Relaxed structures: SnSe2

In SnSe2, one Se atom in 18 was replaced by S, Cl or I. All runs used one cell of 27 atoms, in which the atoms and the lattice relaxed.

S substituting for Se in SnSe2 (P-3m1), 1 in 18, relaxed in r2SCAN+D3(BJ) (VASP):
{"group": "R3m", "cell": {"a": 11.461, "c": 18.567}, "sites": [["S", "3a", 0, 0, 0.0352], ["Se", "3a", 0, 0, 0.359], ["Se", "3a", 0, 0, 0.6919], ["Se", "9b", 0.1104, 0.5552, 0.8629], ["Se", "9b", 0.1108, 0.2216, 0.8621], ["Se", "9b", 0.1109, 0.5554, 0.1952], ["Se", "18c", 0.0018, 0.3351, 0.6927], ["Sn", "9b", 0.22, 0.11, 0.1114], ["Sn", "9b", 0.2217, 0.1108, 0.7772], ["Sn", "9b", 0.2222, 0.1111, 0.4439]]}

S substituting for Se in SnSe2 (P-3m1), 1 in 18, relaxed in PBE+D3(BJ) (GPAW):
{"group": "R3m", "cell": {"a": 11.49, "c": 17.893}, "sites": [["S", "3a", 0, 0, 0.3655], ["Se", "3a", 0, 0, 0.0204], ["Se", "3a", 0, 0, 0.6881], ["Se", "9b", 0.11, 0.555, 0.2008], ["Se", "9b", 0.1104, 0.2207, 0.1994], ["Se", "9b", 0.1106, 0.5553, 0.5325], ["Se", "18c", 0, 0.3311, 0.3552], ["Sn", "9b", 0.2202, 0.1101, 0.4451], ["Sn", "9b", 0.2216, 0.1108, 0.11], ["Sn", "9b", 0.2221, 0.1111, 0.7773]]}

Cl substituting for Se in SnSe2 (P-3m1), 1 in 18, relaxed in r2SCAN+D3(BJ) (VASP):
{"group": "R3m", "cell": {"a": 11.486, "c": 18.707}, "sites": [["Cl", "3a", 0, 0, 0.3631], ["Se", "3a", 0, 0, 0.0263], ["Se", "3a", 0, 0, 0.6914], ["Se", "9b", 0.108, 0.2159, 0.1978], ["Se", "9b", 0.1099, 0.2197, 0.5272], ["Se", "9b", 0.111, 0.2221, 0.8612], ["Se", "18c", 0.0012, 0.3338, 0.0258], ["Sn", "9b", 0.2165, 0.4331, 0.1151], ["Sn", "9b", 0.2212, 0.1106, 0.7763], ["Sn", "9b", 0.2222, 0.1111, 0.1105]]}

Cl substituting for Se in SnSe2 (P-3m1), 1 in 18, relaxed in PBE+D3(BJ) (GPAW):
{"group": "R3m", "cell": {"a": 11.573, "c": 17.532}, "sites": [["Cl", "3a", 0, 0, 0.0277], ["Se", "3a", 0, 0, 0.3523], ["Se", "3a", 0, 0, 0.684], ["Se", "9b", 0.1067, 0.2133, 0.8696], ["Se", "9b", 0.1104, 0.5552, 0.8691], ["Se", "9b", 0.1105, 0.221, 0.5329], ["Se", "18c", 0.0002, 0.3291, 0.0193], ["Sn", "9b", 0.217, 0.434, 0.7841], ["Sn", "9b", 0.2218, 0.1109, 0.4428], ["Sn", "9b", 0.2221, 0.4441, 0.4416]]}

I substituting for Se in SnSe2 (P-3m1), 1 in 18, relaxed in r2SCAN+D3(BJ) (VASP):
{"group": "R3m", "cell": {"a": 11.533, "c": 19.101}, "sites": [["I", "3a", 0, 0, 0.3456], ["Se", "3a", 0, 0, 0.0296], ["Se", "3a", 0, 0, 0.6945], ["Se", "9b", 0.1089, 0.2177, 0.1962], ["Se", "9b", 0.1099, 0.2199, 0.5258], ["Se", "9b", 0.111, 0.2219, 0.8608], ["Se", "18c", 0.0016, 0.3337, 0.6951], ["Sn", "9b", 0.2159, 0.4318, 0.1151], ["Sn", "9b", 0.2211, 0.1106, 0.7775], ["Sn", "9b", 0.2217, 0.4434, 0.7778]]}

I substituting for Se in SnSe2 (P-3m1), 1 in 18, relaxed in PBE+D3(BJ) (GPAW):
{"group": "R3m", "cell": {"a": 11.581, "c": 18.087}, "sites": [["I", "3a", 0, 0, 0.344], ["Se", "3a", 0, 0, 0.0217], ["Se", "3a", 0, 0, 0.69], ["Se", "9b", 0.1075, 0.215, 0.1996], ["Se", "9b", 0.1092, 0.5546, 0.2012], ["Se", "9b", 0.1101, 0.555, 0.5318], ["Se", "18c", 0.0001, 0.3347, 0.0226], ["Sn", "9b", 0.2169, 0.4338, 0.1177], ["Sn", "9b", 0.2213, 0.4427, 0.775], ["Sn", "9b", 0.2218, 0.1109, 0.7776]]}
